Relaxed structures: Pt5Pd

Shear strain was applied to Pt5Pd between [001] and [100]. The strain is the decrease of the right angle between them, in hundredths of a radian. Only the atoms relaxed in the strained cells.

Pt5Pd (Cmmm), relaxed in LDA (VASP):
{"group": "Cmmm", "cell": {"a": 3.893, "b": 11.666, "c": 3.889}, "sites": [["Pd", "2c", 0, 0.5, 0.5], ["Pt", "2a", 0, 0, 0], ["Pt", "4i", 0, 0.3331, 0], ["Pt", "4j", 0, 0.1652, 0.5]]}

Pt5Pd (Cmmm), relaxed in r2SCAN+D3(BJ) (our DFT code):
{"group": "Cmmm", "cell": {"a": 3.918, "b": 11.739, "c": 3.911}, "sites": [["Pd", "2c", 0, 0.5, 0.5], ["Pt", "2a", 0, 0, 0], ["Pt", "4i", 0, 0.3329, 0], ["Pt", "4j", 0, 0.1649, 0.5]]}

Pt5Pd (Cmmm), relaxed in MS0 (VASP):
{"group": "Cmmm", "cell": {"a": 3.885, "b": 11.638, "c": 3.888}, "sites": [["Pd", "2c", 0, 0.5, 0.5], ["Pt", "2a", 0, 0, 0], ["Pt", "4i", 0, 0.3326, 0], ["Pt", "4j", 0, 0.1653, 0.5]]}

Pt5Pd (Cmmm), +1.5% shear strain between [001] and [100], relaxed in r2SCAN (our DFT code):
{"group": "C2/m", "cell": {"a": 3.934, "b": 11.798, "c": 3.93, "beta": 90.86}, "sites": [["Pd", "2d", 0, 0.5, 0.5], ["Pt", "2a", 0, 0, 0], ["Pt", "4g", 0, 0.3328, 0], ["Pt", "4h", 0, 0.165, 0.5]]}

Pt5Pd (Cmmm), +1.5% shear strain between [001] and [100], relaxed in PBEsol (our DFT code):
{"group": "C2/m", "cell": {"a": 3.91, "b": 11.72, "c": 3.91, "beta": 90.86}, "sites": [["Pd", "2d", 0, 0.5, 0.5], ["Pt", "2a", 0, 0, 0], ["Pt", "4g", 0, 0.333, 0], ["Pt", "4h", 0, 0.1653, 0.5]]}

Pt5Pd (Cmmm), +1.5% shear strain between [001] and [100], relaxed in r2SCAN+D3(BJ) (our DFT code):
{"group": "C2/m", "cell": {"a": 3.919, "b": 11.739, "c": 3.911, "beta": 90.86}, "sites": [["Pd", "2d", 0, 0.5, 0.5], ["Pt", "2a", 0, 0, 0], ["Pt", "4g", 0, 0.3328, 0], ["Pt", "4h", 0, 0.1649, 0.5]]}

Pt5Pd (Cmmm), +1.5% shear strain between [001] and [100], relaxed in MS0 (VASP):
{"group": "C2/m", "cell": {"a": 3.884, "b": 11.634, "c": 3.89, "beta": 90.86}, "sites": [["Pd", "2d", 0, 0.5, 0.5], ["Pt", "2a", 0, 0, 0], ["Pt", "4g", 0, 0.3326, 0], ["Pt", "4h", 0, 0.1653, 0.5]]}

Pt5Pd (Cmmm), +3% shear strain between [001] and [100], relaxed in r2SCAN (our DFT code):
{"group": "C2/m", "cell": {"a": 3.935, "b": 11.798, "c": 3.931, "beta": 91.72}, "sites": [["Pd", "2d", 0, 0.5, 0.5], ["Pt", "2a", 0, 0, 0], ["Pt", "4g", 0, 0.3327, 0], ["Pt", "4h", 0, 0.165, 0.5]]}

Pt5Pd (Cmmm), +3% shear strain between [001] and [100], relaxed in PBEsol (our DFT code):
{"group": "C2/m", "cell": {"a": 3.911, "b": 11.72, "c": 3.91, "beta": 91.72}, "sites": [["Pd", "2d", 0, 0.5, 0.5], ["Pt", "2a", 0, 0, 0], ["Pt", "4g", 0, 0.3329, 0], ["Pt", "4h", 0, 0.1653, 0.5]]}

Pt5Pd (Cmmm), +3% shear strain between [001] and [100], relaxed in r2SCAN+D3(BJ) (our DFT code):
{"group": "C2/m", "cell": {"a": 3.919, "b": 11.739, "c": 3.912, "beta": 91.72}, "sites": [["Pd", "2d", 0, 0.5, 0.5], ["Pt", "2a", 0, 0, 0], ["Pt", "4g", 0, 0.3328, 0], ["Pt", "4h", 0, 0.1649, 0.5]]}

Pt5Pd (Cmmm), +3% shear strain between [001] and [100], relaxed in MS0 (VASP):
{"group": "C2/m", "cell": {"a": 3.885, "b": 11.634, "c": 3.891, "beta": 91.72}, "sites": [["Pd", "2d", 0, 0.5, 0.5], ["Pt", "2a", 0, 0, 0], ["Pt", "4g", 0, 0.3326, 0], ["Pt", "4h", 0, 0.1653, 0.5]]}

Pt5Pd (Cmmm), +4.5% shear strain between [001] and [100], relaxed in r2SCAN (our DFT code):
{"group": "C2/m", "cell": {"a": 3.935, "b": 11.798, "c": 3.931, "beta": 92.58}, "sites": [["Pd", "2d", 0, 0.5, 0.5], ["Pt", "2a", 0, 0, 0], ["Pt", "4g", 0, 0.3326, 0], ["Pt", "4h", 0, 0.165, 0.5]]}

Pt5Pd (Cmmm), +4.5% shear strain between [001] and [100], relaxed in PBEsol (our DFT code):
{"group": "C2/m", "cell": {"a": 3.911, "b": 11.72, "c": 3.91, "beta": 92.58}, "sites": [["Pd", "2d", 0, 0.5, 0.5], ["Pt", "2a", 0, 0, 0], ["Pt", "4g", 0, 0.3329, 0], ["Pt", "4h", 0, 0.1653, 0.5]]}

Pt5Pd (Cmmm), +4.5% shear strain between [001] and [100], relaxed in LDA (VASP):
{"group": "C2/m", "cell": {"a": 3.892, "b": 11.663, "c": 3.892, "beta": 92.58}, "sites": [["Pd", "2d", 0, 0.5, 0.5], ["Pt", "2a", 0, 0, 0], ["Pt", "4g", 0, 0.3331, 0], ["Pt", "4h", 0, 0.1652, 0.5]]}

Pt5Pd (Cmmm), +4.5% shear strain between [001] and [100], relaxed in r2SCAN+D3(BJ) (our DFT code):
{"group": "C2/m", "cell": {"a": 3.92, "b": 11.739, "c": 3.912, "beta": 92.58}, "sites": [["Pd", "2d", 0, 0.5, 0.5], ["Pt", "2a", 0, 0, 0], ["Pt", "4g", 0, 0.3328, 0], ["Pt", "4h", 0, 0.1649, 0.5]]}

Pt5Pd (Cmmm), +4.5% shear strain between [001] and [100], relaxed in MS0 (VASP):
{"group": "C2/m", "cell": {"a": 3.885, "b": 11.634, "c": 3.891, "beta": 92.58}, "sites": [["Pd", "2d", 0, 0.5, 0.5], ["Pt", "2a", 0, 0, 0], ["Pt", "4g", 0, 0.3325, 0], ["Pt", "4h", 0, 0.1653, 0.5]]}

Pt5Pd (Cmmm), +4.5% shear strain between [001] and [100], relaxed in HSE06 (our DFT code):
{"group": "C2/m", "cell": {"a": 3.922, "b": 11.748, "c": 3.922, "beta": 92.58}, "sites": [["Pd", "2d", 0, 0.5, 0.5], ["Pt", "2a", 0, 0, 0], ["Pt", "4g", 0, 0.3321, 0], ["Pt", "4h", 0, 0.1642, 0.5]]}
